Relaxed structures: C10H8Br2Cl2N2Pt

Hydrostatic pressure was applied to C10H8Br2Cl2N2Pt. The atoms and the lattice relaxed at each pressure.

C10H8Br2Cl2N2Pt (P-1), relaxed in r2SCAN+D3(BJ) (our DFT code):
{"group": "P-1", "cell": {"a": 3.939, "b": 8.304, "c": 10.133, "alpha": 88.87, "beta": 81.39, "gamma": 78.31}, "sites": [["Br", "2i", 0.2872, 0.7815, 0.5201], ["C", "2i", 0.0068, 0.5517, 0.2068], ["C", "2i", 0.0314, 0.3224, 0.8843], ["C", "2i", 0.1156, 0.5784, 0.327], ["C", "2i", 0.139, 0.8547, 0.257], ["C", "2i", 0.1738, 0.7331, 0.3524], ["Cl", "2i", 0.3671, 0.8174, 0.8461], ["H", "2i", 0.0528, 0.5659, 0.8145], ["H", "2i", 0.1236, 0.3341, 0.9782], ["H", "2i", 0.1524, 0.4807, 0.3987], ["H", "2i", 0.1918, 0.9755, 0.2709], ["N", "2i", 0.04, 0.8252, 0.1399], ["Pt", "1a", 0, 0, 0]]}

C10H8Br2Cl2N2Pt (P-1), relaxed in rVV10 (our DFT code):
{"group": "P-1", "cell": {"a": 3.915, "b": 8.327, "c": 10.138, "alpha": 89.29, "beta": 81.39, "gamma": 78.75}, "sites": [["Br", "2i", 0.2866, 0.7836, 0.5256], ["C", "2i", 0.0089, 0.5494, 0.2076], ["C", "2i", 0.0303, 0.3249, 0.8836], ["C", "2i", 0.1181, 0.5773, 0.3287], ["C", "2i", 0.1408, 0.8544, 0.2594], ["C", "2i", 0.1755, 0.733, 0.355], ["Cl", "2i", 0.3747, 0.8153, 0.8427], ["H", "2i", 0.0508, 0.5692, 0.8142], ["H", "2i", 0.1235, 0.3378, 0.978], ["H", "2i", 0.1561, 0.4794, 0.4002], ["H", "2i", 0.1942, 0.9758, 0.2739], ["N", "2i", 0.0413, 0.824, 0.1411], ["Pt", "1a", 0, 0, 0]]}

C10H8Br2Cl2N2Pt (P-1), relaxed in HSE06+D3(BJ) (our DFT code):
{"group": "P-1", "cell": {"a": 3.96, "b": 8.264, "c": 10.114, "alpha": 89.02, "beta": 82.02, "gamma": 78.65}, "sites": [["Br", "2i", 0.2919, 0.7822, 0.5195], ["C", "2i", 0.0052, 0.5517, 0.2069], ["C", "2i", 0.0327, 0.3221, 0.884], ["C", "2i", 0.1156, 0.5787, 0.327], ["C", "2i", 0.1407, 0.8548, 0.2569], ["C", "2i", 0.176, 0.7336, 0.3527], ["Cl", "2i", 0.3616, 0.8177, 0.8477], ["H", "2i", 0.0554, 0.5663, 0.8146], ["H", "2i", 0.1257, 0.3344, 0.978], ["H", "2i", 0.1523, 0.4807, 0.3987], ["H", "2i", 0.1945, 0.9761, 0.271], ["N", "2i", 0.0402, 0.8252, 0.1402], ["Pt", "1a", 0, 0, 0]]}

C10H8Br2Cl2N2Pt (P-1), relaxed in optB88-vdW (CP2K):
{"group": "P-1", "cell": {"a": 3.877, "b": 8.336, "c": 10.187, "alpha": 89.07, "beta": 81.35, "gamma": 78.71}, "sites": [["Br", "2i", 0.2875, 0.7829, 0.5247], ["C", "2i", 0.0021, 0.5509, 0.2072], ["C", "2i", 0.0379, 0.3232, 0.8836], ["C", "2i", 0.1139, 0.578, 0.3275], ["C", "2i", 0.1386, 0.8551, 0.2586], ["C", "2i", 0.1727, 0.7332, 0.3532], ["Cl", "2i", 0.3749, 0.814, 0.8449], ["H", "2i", 0.0596, 0.567, 0.8143], ["H", "2i", 0.1346, 0.3348, 0.9769], ["H", "2i", 0.1521, 0.4801, 0.3987], ["H", "2i", 0.1945, 0.9758, 0.2726], ["N", "2i", 0.0367, 0.8253, 0.1408], ["Pt", "1a", 0, 0, 0]]}

C10H8Br2Cl2N2Pt (P-1), at 1 GPa, relaxed in r2SCAN+D3(BJ) (our DFT code):
{"group": "P-1", "cell": {"a": 3.789, "b": 8.217, "c": 10.021, "alpha": 89.25, "beta": 80.93, "gamma": 78.64}, "sites": [["Br", "2i", 0.2826, 0.7834, 0.5255], ["C", "2i", 0.0074, 0.5479, 0.2067], ["C", "2i", 0.0316, 0.3254, 0.8849], ["C", "2i", 0.1168, 0.576, 0.3284], ["C", "2i", 0.138, 0.8553, 0.2593], ["C", "2i", 0.1729, 0.733, 0.3553], ["Cl", "2i", 0.3794, 0.8154, 0.843], ["H", "2i", 0.0533, 0.5713, 0.815], ["H", "2i", 0.1259, 0.3379, 0.9798], ["H", "2i", 0.1558, 0.4774, 0.4001], ["H", "2i", 0.1913, 0.9777, 0.2739], ["N", "2i", 0.0399, 0.8242, 0.1404], ["Pt", "1a", 0, 0, 0]]}

C10H8Br2Cl2N2Pt (P-1), at 1 GPa, relaxed in rVV10 (our DFT code):
{"group": "P-1", "cell": {"a": 3.78, "b": 8.248, "c": 10.055, "alpha": 89.54, "beta": 81.18, "gamma": 79.12}, "sites": [["Br", "2i", 0.2851, 0.7859, 0.5299], ["C", "2i", 0.0102, 0.5461, 0.2081], ["C", "2i", 0.0299, 0.3277, 0.8838], ["C", "2i", 0.1203, 0.5756, 0.3304], ["C", "2i", 0.141, 0.8552, 0.2613], ["C", "2i", 0.176, 0.7334, 0.3575], ["Cl", "2i", 0.3843, 0.8134, 0.841], ["H", "2i", 0.0504, 0.5739, 0.8139], ["H", "2i", 0.1251, 0.3415, 0.9789], ["H", "2i", 0.1602, 0.477, 0.4022], ["H", "2i", 0.195, 0.9781, 0.2761], ["N", "2i", 0.0418, 0.8232, 0.1417], ["Pt", "1a", 0, 0, 0]]}

C10H8Br2Cl2N2Pt (P-1), at 1 GPa, relaxed in HSE06+D3(BJ) (our DFT code):
{"group": "P-1", "cell": {"a": 3.791, "b": 8.19, "c": 9.992, "alpha": 89.25, "beta": 81.5, "gamma": 78.75}, "sites": [["Br", "2i", 0.2842, 0.7827, 0.5261], ["C", "2i", 0.0066, 0.5478, 0.207], ["C", "2i", 0.032, 0.3252, 0.8846], ["C", "2i", 0.1164, 0.5759, 0.3289], ["C", "2i", 0.1387, 0.855, 0.2597], ["C", "2i", 0.1737, 0.7329, 0.3562], ["Cl", "2i", 0.3754, 0.8159, 0.8443], ["H", "2i", 0.0537, 0.5717, 0.8152], ["H", "2i", 0.1258, 0.3379, 0.98], ["H", "2i", 0.1555, 0.477, 0.4008], ["H", "2i", 0.1921, 0.9777, 0.2746], ["N", "2i", 0.0401, 0.8241, 0.141], ["Pt", "1a", 0, 0, 0]]}

C10H8Br2Cl2N2Pt (P-1), at 1 GPa, relaxed in optB88-vdW (CP2K):
{"group": "P-1", "cell": {"a": 3.762, "b": 8.243, "c": 10.092, "alpha": 89.3, "beta": 80.57, "gamma": 79.21}, "sites": [["Br", "2i", 0.2861, 0.7853, 0.5285], ["C", "2i", 0.0073, 0.5466, 0.2078], ["C", "2i", 0.0346, 0.3268, 0.8835], ["C", "2i", 0.1199, 0.5753, 0.3289], ["C", "2i", 0.1395, 0.8559, 0.2604], ["C", "2i", 0.1751, 0.7331, 0.3554], ["Cl", "2i", 0.386, 0.8128, 0.842], ["H", "2i", 0.0543, 0.5733, 0.8138], ["H", "2i", 0.133, 0.3396, 0.9773], ["H", "2i", 0.1611, 0.4765, 0.4001], ["H", "2i", 0.1946, 0.9785, 0.2747], ["N", "2i", 0.0387, 0.8242, 0.1415], ["Pt", "1a", 0, 0, 0]]}

C10H8Br2Cl2N2Pt (P-1), at 2 GPa, relaxed in r2SCAN+D3(BJ) (our DFT code):
{"group": "P-1", "cell": {"a": 3.682, "b": 8.162, "c": 9.95, "alpha": 89.35, "beta": 80.59, "gamma": 78.92}, "sites": [["Br", "2i", 0.2793, 0.7847, 0.5291], ["C", "2i", 0.0095, 0.5451, 0.207], ["C", "2i", 0.0299, 0.3279, 0.8852], ["C", "2i", 0.1189, 0.5743, 0.3298], ["C", "2i", 0.1377, 0.8555, 0.2608], ["C", "2i", 0.1727, 0.7329, 0.3573], ["Cl", "2i", 0.3862, 0.8146, 0.8408], ["H", "2i", 0.0516, 0.5752, 0.8148], ["H", "2i", 0.1251, 0.341, 0.9808], ["H", "2i", 0.1594, 0.4752, 0.4017], ["H", "2i", 0.1913, 0.9789, 0.2755], ["N", "2i", 0.0409, 0.8232, 0.1408], ["Pt", "1a", 0, 0, 0]]}

C10H8Br2Cl2N2Pt (P-1), at 2 GPa, relaxed in rVV10 (our DFT code):
{"group": "P-1", "cell": {"a": 3.687, "b": 8.203, "c": 9.99, "alpha": 89.59, "beta": 80.65, "gamma": 79.3}, "sites": [["Br", "2i", 0.2811, 0.7862, 0.5327], ["C", "2i", 0.0118, 0.5436, 0.208], ["C", "2i", 0.0286, 0.3297, 0.8843], ["C", "2i", 0.1217, 0.5736, 0.3311], ["C", "2i", 0.1399, 0.855, 0.2625], ["C", "2i", 0.1751, 0.7327, 0.359], ["Cl", "2i", 0.3909, 0.8128, 0.8386], ["H", "2i", 0.0494, 0.5772, 0.8142], ["H", "2i", 0.1243, 0.3439, 0.9801], ["H", "2i", 0.1633, 0.4745, 0.4029], ["H", "2i", 0.1939, 0.9788, 0.2776], ["N", "2i", 0.0422, 0.8223, 0.1418], ["Pt", "1a", 0, 0, 0]]}

C10H8Br2Cl2N2Pt (P-1), at 2 GPa, relaxed in HSE06+D3(BJ) (our DFT code):
{"group": "P-1", "cell": {"a": 3.681, "b": 8.127, "c": 9.921, "alpha": 89.42, "beta": 81.26, "gamma": 79.12}, "sites": [["Br", "2i", 0.2828, 0.7851, 0.5297], ["C", "2i", 0.0093, 0.545, 0.2074], ["C", "2i", 0.0299, 0.3277, 0.8848], ["C", "2i", 0.1193, 0.5747, 0.3304], ["C", "2i", 0.1396, 0.8557, 0.2612], ["C", "2i", 0.1748, 0.7334, 0.3584], ["Cl", "2i", 0.3823, 0.8149, 0.8423], ["H", "2i", 0.0516, 0.5758, 0.8149], ["H", "2i", 0.125, 0.3413, 0.9809], ["H", "2i", 0.1598, 0.4753, 0.4026], ["H", "2i", 0.1932, 0.9797, 0.2763], ["N", "2i", 0.0418, 0.8232, 0.1413], ["Pt", "1a", 0, 0, 0]]}

C10H8Br2Cl2N2Pt (P-1), at 2 GPa, relaxed in optB88-vdW (CP2K):
{"group": "P-1", "cell": {"a": 3.664, "b": 8.192, "c": 10.031, "alpha": 89.31, "beta": 80.42, "gamma": 79.37}, "sites": [["Br", "2i", 0.2827, 0.7861, 0.532], ["C", "2i", 0.0096, 0.5438, 0.2083], ["C", "2i", 0.0317, 0.3293, 0.8837], ["C", "2i", 0.1213, 0.5735, 0.3305], ["C", "2i", 0.14, 0.8557, 0.2617], ["C", "2i", 0.175, 0.7327, 0.3575], ["Cl", "2i", 0.3914, 0.8122, 0.8402], ["H", "2i", 0.0528, 0.5769, 0.8133], ["H", "2i", 0.1302, 0.3426, 0.9784], ["H", "2i", 0.1633, 0.4744, 0.4021], ["H", "2i", 0.1955, 0.9793, 0.2761], ["N", "2i", 0.0407, 0.823, 0.1417], ["Pt", "1a", 0, 0, 0]]}

C10H8Br2Cl2N2Pt (P-1), at 4 GPa, relaxed in r2SCAN+D3(BJ) (our DFT code):
{"group": "P-1", "cell": {"a": 3.548, "b": 8.073, "c": 9.839, "alpha": 89.47, "beta": 80.0, "gamma": 79.55}, "sites": [["Br", "2i", 0.2769, 0.787, 0.5338], ["C", "2i", 0.0136, 0.5405, 0.2076], ["C", "2i", 0.0277, 0.3318, 0.8854], ["C", "2i", 0.1242, 0.5713, 0.3316], ["C", "2i", 0.1374, 0.8557, 0.2628], ["C", "2i", 0.1739, 0.7325, 0.3602], ["Cl", "2i", 0.3958, 0.8138, 0.8381], ["H", "2i", 0.0481, 0.5817, 0.8143], ["H", "2i", 0.1251, 0.346, 0.9819], ["H", "2i", 0.1687, 0.4713, 0.4037], ["H", "2i", 0.1907, 0.9811, 0.2779], ["N", "2i", 0.0417, 0.8217, 0.1413], ["Pt", "1a", 0, 0, 0]]}

C10H8Br2Cl2N2Pt (P-1), at 4 GPa, relaxed in rVV10 (our DFT code):
{"group": "P-1", "cell": {"a": 3.56, "b": 8.108, "c": 9.9, "alpha": 89.81, "beta": 80.23, "gamma": 79.72}, "sites": [["Br", "2i", 0.2802, 0.7886, 0.5361], ["C", "2i", 0.0133, 0.5396, 0.2083], ["C", "2i", 0.0271, 0.3333, 0.8848], ["C", "2i", 0.1243, 0.5713, 0.3325], ["C", "2i", 0.1414, 0.8553, 0.2637], ["C", "2i", 0.1764, 0.7326, 0.361], ["Cl", "2i", 0.4001, 0.8115, 0.8362], ["H", "2i", 0.0503, 0.5827, 0.8137], ["H", "2i", 0.1252, 0.3483, 0.9813], ["H", "2i", 0.1676, 0.4714, 0.4046], ["H", "2i", 0.1967, 0.9807, 0.279], ["N", "2i", 0.0441, 0.8209, 0.1419], ["Pt", "1a", 0, 0, 0]]}

C10H8Br2Cl2N2Pt (P-1), at 4 GPa, relaxed in HSE06+D3(BJ) (our DFT code):
{"group": "P-1", "cell": {"a": 3.543, "b": 8.041, "c": 9.801, "alpha": 89.51, "beta": 80.34, "gamma": 79.64}, "sites": [["Br", "2i", 0.2779, 0.787, 0.5344], ["C", "2i", 0.0131, 0.5403, 0.2079], ["C", "2i", 0.0284, 0.3317, 0.8851], ["C", "2i", 0.124, 0.5714, 0.3321], ["C", "2i", 0.1372, 0.8559, 0.2632], ["C", "2i", 0.1743, 0.7328, 0.3611], ["Cl", "2i", 0.3939, 0.8139, 0.8389], ["H", "2i", 0.0479, 0.5824, 0.8144], ["H", "2i", 0.125, 0.3463, 0.9821], ["H", "2i", 0.1692, 0.471, 0.4043], ["H", "2i", 0.1901, 0.9818, 0.2785], ["N", "2i", 0.0412, 0.8217, 0.1419], ["Pt", "1a", 0, 0, 0]]}

C10H8Br2Cl2N2Pt (P-1), at 4 GPa, relaxed in optB88-vdW (CP2K):
{"group": "P-1", "cell": {"a": 3.535, "b": 8.107, "c": 9.932, "alpha": 89.51, "beta": 80.04, "gamma": 79.7}, "sites": [["Br", "2i", 0.28, 0.7881, 0.5358], ["C", "2i", 0.0102, 0.5401, 0.2084], ["C", "2i", 0.0308, 0.3326, 0.8845], ["C", "2i", 0.123, 0.5711, 0.3319], ["C", "2i", 0.1396, 0.8559, 0.2632], ["C", "2i", 0.1749, 0.7323, 0.3597], ["Cl", "2i", 0.4011, 0.8112, 0.8378], ["H", "2i", 0.0545, 0.5819, 0.8132], ["H", "2i", 0.1314, 0.3467, 0.9801], ["H", "2i", 0.1672, 0.4712, 0.4038], ["H", "2i", 0.1957, 0.9809, 0.278], ["N", "2i", 0.0416, 0.8217, 0.1417], ["Pt", "1a", 0, 0, 0]]}
